Crystal record: CoIn4 (I4/mmm)

CoIn4 was built from AuSn4 (Ccce) by replacing Au by Co, then replacing Sn by In.

The geometry is from PBEsol (our DFT code, 420 eV cutoff) under symmetry constraints. Values from the hybrid HSE06 (our DFT code), the machine-learned potential MACE-MPA-0 and r2SCAN (our DFT code) follow a separate relaxation.

Computing times, on virtual CPUs of a shared AMD EPYC server
Method | k-points | One run
PBEsol (our DFT code) | 6×6×5 | 53 s on 1 CPU
r2SCAN (our DFT code) | 6×6×5 | 56 s on 1 CPU
TM (VASP) | 6×6×5 | not given
HSE06 (our DFT code) | 6×6×5 | 75 s on 8 CPUs
MACE-MPA-0 | n/a | under 1 s on 1 CPU
PBEsol+DMFT (w2dynamics) | 8×8×8 | not given
One run is the wall time to compute the 10-atom cell from scratch, at fixed geometry with those k-points, plus any analysis of its bands, orbitals and charges, which differs between methods. DMFT's k-points and times are for primitive cells, which can have fewer atoms, and one run covers its bands and all the iterations of its loop.

The properties listed below are for a state with no moment on Co. HSE06 tends to make a metal's bands too wide and its moments too large, so a GGA is often nearer to measurement. The density of states is a broadened average over interpolated bands, and can be 20% or more from the value at the Fermi level itself. A review of the runs doubts the density of states and formation energy from HSE06 (our DFT code), as a missing or small moment may come from starting with too little spin, or none.

{"space_group": "I4/mmm (No. 139)", "abc_angstrom": [4.31, 4.31, 11.995], "angles": [90, 90, 90], "sites": [["In", "8g", 0, 0.5, 0.1269], ["Co", "2a", 0, 0, 0]]}

Formation energy (eV/atom): PBEsol gives 0.074, HSE06 gives 0.206, MACE-MPA-0 gives 0.064, r2SCAN gives 0.083
Volume per atom (Å³): PBEsol gives 22.28, HSE06 gives 22.74, MACE-MPA-0 gives 23.53, r2SCAN gives 22.80
Bulk modulus (GPa): MACE-MPA-0 gives 55
Density of states within 0.4 eV of E_F (states/eV per atom): PBEsol gives 0.79, HSE06 gives 0.59, r2SCAN gives 0.77

It has no band gap in PBEsol, and the states at the Fermi level are mainly Co d and In p. It has none in HSE06 either. Dynamical mean-field theory (PBEsol+DMFT in w2dynamics; U = 7.3 eV and J = 0.88 eV on Co d) describes the paramagnet at 600 K. Such results depend on U and J. The paramagnet is a Fermi liquid. It has a mass enhancement of 1.4 and no large unscreened d moment.

At 0 K, PBEsol finds almost no stiffness against one strain, though PBEsol in the program VASP finds no imaginary vibration at the zone centre. In PBEsol it is unstable against its elements.